Relaxed structures: W3MoSi8

Films of W3MoSi8 with (010) faces were cut to different thicknesses. Each has the bulk's composition, and bare surfaces. Indices refer to the conventional cell of the ordered crystal (Immm). On the tetragonal axes of the simpler crystal in which Mo and W aren't told apart, (010) is of the type {001}. The in-plane lattice was held at the bulk's, and all atoms relaxed.

W3MoSi8 (Immm), relaxed in PBE (VASP):
{"group": "Immm", "cell": {"a": 4.565, "b": 7.866, "c": 9.128}, "sites": [["Mo", "2d", 0, 0.5, 0], ["Si", "4g", 0, 0.1655, 0], ["Si", "4h", 0, 0.1649, 0.5], ["Si", "8l", 0, 0.3349, 0.2496], ["W", "2b", 0, 0.5, 0.5], ["W", "4i", 0, 0, 0.2502]]}

The (010) surface of W3MoSi8 (Immm), 3.9 Å film, relaxed in PBE (VASP):
12
Lattice="9.1278 0 0 0 4.565 0 0 0 15.604" pbc="T T F"
Si 2.285 0 6.564
Si 6.843 0 6.564
Si 0 2.282 6.571
Si 4.564 2.282 6.555
Mo 0 0 7.802
W 4.564 0 7.802
W 2.286 2.282 7.802
W 6.842 2.282 7.802
Si 2.285 0 9.04
Si 6.843 0 9.04
Si 0 2.282 9.033
Si 4.564 2.282 9.049

The (010) surface of W3MoSi8 (Immm), 7.9 Å film, relaxed in PBE (VASP):
24
Lattice="9.1278 0 0 0 4.565 0 0 0 19.5372" pbc="T T F"
Si 2.274 0 6.586
Si 6.854 0 6.586
Si 0 2.282 6.602
Si 4.564 2.282 6.585
Mo 0 0 7.849
W 4.564 0 7.84
W 2.28 2.282 7.833
W 6.848 2.282 7.833
Si 2.279 0 9.128
Si 6.848 0 9.128
Si 0 2.282 9.133
Si 4.564 2.282 9.131
Si 0 0 10.406
Si 4.564 0 10.404
Si 2.285 2.282 10.409
Si 6.843 2.282 10.409
W 2.284 0 11.705
W 6.844 0 11.705
W 0 2.282 11.697
Mo 4.564 2.282 11.688
Si 4.564 0 12.936
Si 0 0 12.952
Si 2.29 2.282 12.951
Si 6.838 2.282 12.951

The (010) surface of W3MoSi8 (Immm), 11.8 Å film, relaxed in PBE (VASP):
36
Lattice="9.1278 0 0 0 4.565 0 0 0 23.4705" pbc="T T F"
Si 2.276 0 6.581
Si 6.851 0 6.581
Si 0 2.282 6.591
Si 4.564 2.282 6.58
Mo 0 0 7.832
W 4.564 0 7.831
W 2.28 2.282 7.825
W 6.848 2.282 7.825
Si 2.278 0 9.109
Si 6.85 0 9.109
Si 0 2.282 9.111
Si 4.564 2.282 9.113
Si 0 0 10.418
Si 4.564 0 10.421
Si 2.287 2.282 10.421
Si 6.841 2.282 10.421
W 2.283 0 11.735
W 6.845 0 11.735
W 0 2.282 11.735
Mo 4.564 2.282 11.735
Si 4.564 0 13.05
Si 2.287 2.282 13.05
Si 6.841 2.282 13.05
Si 0 0 13.052
Si 2.278 0 14.361
Si 6.85 0 14.361
Si 0 2.282 14.36
Si 4.564 2.282 14.357
Mo 0 0 15.639
W 4.564 0 15.639
W 2.28 2.282 15.646
W 6.848 2.282 15.646
Si 2.276 0 16.89
Si 6.851 0 16.89
Si 0 2.282 16.88
Si 4.564 2.282 16.891
